Relaxed structures: MoSTe

Sheets with different numbers of (0001) layers were taken from layered MoSTe, stacked as in the bulk. Each sheet stands free in vacuum, and its atoms and in-plane lattice relaxed.

A sheet of MoSTe (P63mc), 3 layers, relaxed in PBE+D3(BJ) (VASP):
9
Lattice="3.3213 0 0 -1.6606 2.8763 0 0 0 29.1537" pbc="T T F"
S 1.661 0.959 6.448
Mo 0 1.918 7.918
Te 1.661 0.959 9.839
S 0 1.918 12.877
Mo 1.661 0.959 14.352
Te 0 1.918 16.269
S 1.661 0.959 19.314
Mo 0 1.918 20.79
Te 1.661 0.959 22.709

A sheet of MoSTe (P63mc), 5 layers, relaxed in PBE+D3(BJ) (VASP):
15
Lattice="3.3195 0 0 -1.6598 2.8748 0 0 0 41.9118" pbc="T T F"
S 1.66 0.958 6.44
Mo 0 1.917 7.907
Te 1.66 0.958 9.83
S 0 1.917 12.847
Mo 1.66 0.958 14.318
Te 0 1.917 16.239
S 1.66 0.958 19.256
Mo 0 1.917 20.73
Te 1.66 0.958 22.65
S 0 1.917 25.667
Mo 1.66 0.958 27.141
Te 0 1.917 29.061
S 1.66 0.958 32.084
Mo 0 1.917 33.561
Te 1.66 0.958 35.483
